Relaxed structures: SnSi4C5

In SnSi4C5, one Sn atom in 5 was replaced by In or Sb. All runs used one cell of 50 atoms, in which the atoms and the lattice relaxed.

In substituting for Sn in SnSi4C5 (I-4m2), 1 in 5, relaxed in PBE:
{"group": "I-4", "cell": {"a": 7.102, "c": 22.883}, "sites": [["C", "2a", 0, 0, 0], ["C", "4e", 0, 0, 0.1873], ["C", "4e", 0, 0, 0.4063], ["C", "8g", 0.099, 0.3002, 0.9059], ["C", "8g", 0.0995, 0.2992, 0.6873], ["C", "8g", 0.1001, 0.3002, 0.4999], ["C", "8g", 0.1003, 0.2994, 0.0942], ["C", "8g", 0.1011, 0.2982, 0.3147], ["In", "2c", 0, 0.5, 0.25], ["Si", "4f", 0, 0.5, 0.0472], ["Si", "4f", 0, 0.5, 0.6417], ["Si", "8g", 0.0989, 0.8003, 0.3587], ["Si", "8g", 0.1001, 0.7998, 0.547], ["Si", "8g", 0.1002, 0.7998, 0.953], ["Si", "8g", 0.1006, 0.7998, 0.1414], ["Sn", "8g", 0.1042, 0.8014, 0.7498]]}

In substituting for Sn in SnSi4C5 (I-4m2), 1 in 5, relaxed in r2SCAN:
{"group": "I-4", "cell": {"a": 7.062, "c": 22.758}, "sites": [["C", "2a", 0, 0, 0], ["C", "4e", 0, 0, 0.1875], ["C", "4e", 0, 0, 0.4063], ["C", "8g", 0.0989, 0.3002, 0.9058], ["C", "8g", 0.0995, 0.2992, 0.6875], ["C", "8g", 0.1001, 0.3002, 0.4999], ["C", "8g", 0.1003, 0.2994, 0.0942], ["C", "8g", 0.1011, 0.298, 0.3145], ["In", "2c", 0, 0.5, 0.25], ["Si", "4f", 0, 0.5, 0.0473], ["Si", "4f", 0, 0.5, 0.6418], ["Si", "8g", 0.0989, 0.8003, 0.3586], ["Si", "8g", 0.1, 0.7998, 0.547], ["Si", "8g", 0.1002, 0.7998, 0.953], ["Si", "8g", 0.1006, 0.7998, 0.1415], ["Sn", "8g", 0.1041, 0.8014, 0.7498]]}

Sb substituting for Sn in SnSi4C5 (I-4m2), 1 in 5, relaxed in PBE:
{"group": "I-4", "cell": {"a": 7.126, "c": 22.685}, "sites": [["C", "2a", 0, 0, 0], ["C", "4e", 0, 0, 0.1872], ["C", "4e", 0, 0, 0.4051], ["C", "8g", 0.0989, 0.3, 0.6872], ["C", "8g", 0.0991, 0.3016, 0.3115], ["C", "8g", 0.0999, 0.3, 0.5001], ["C", "8g", 0.1001, 0.3002, 0.0946], ["C", "8g", 0.1007, 0.2999, 0.9053], ["Sb", "2c", 0, 0.5, 0.25], ["Si", "4f", 0, 0.5, 0.0471], ["Si", "4f", 0, 0.5, 0.6415], ["Si", "8g", 0.0986, 0.8011, 0.1414], ["Si", "8g", 0.0997, 0.8, 0.9528], ["Si", "8g", 0.1001, 0.8, 0.5472], ["Si", "8g", 0.102, 0.8004, 0.3585], ["Sn", "8g", 0.0981, 0.7989, 0.7506]]}

Sb substituting for Sn in SnSi4C5 (I-4m2), 1 in 5, relaxed in r2SCAN:
{"group": "I-4", "cell": {"a": 7.086, "c": 22.564}, "sites": [["C", "2a", 0, 0, 0], ["C", "4e", 0, 0, 0.1874], ["C", "4e", 0, 0, 0.405], ["C", "8g", 0.099, 0.3, 0.6874], ["C", "8g", 0.099, 0.3017, 0.3113], ["C", "8g", 0.0999, 0.3, 0.5001], ["C", "8g", 0.1001, 0.3002, 0.0946], ["C", "8g", 0.1008, 0.2999, 0.9052], ["Sb", "2c", 0, 0.5, 0.25], ["Si", "4f", 0, 0.5, 0.0471], ["Si", "4f", 0, 0.5, 0.6416], ["Si", "8g", 0.0986, 0.8011, 0.1415], ["Si", "8g", 0.0997, 0.8, 0.9528], ["Si", "8g", 0.1001, 0.8, 0.5473], ["Si", "8g", 0.102, 0.8004, 0.3584], ["Sn", "8g", 0.098, 0.7989, 0.7506]]}
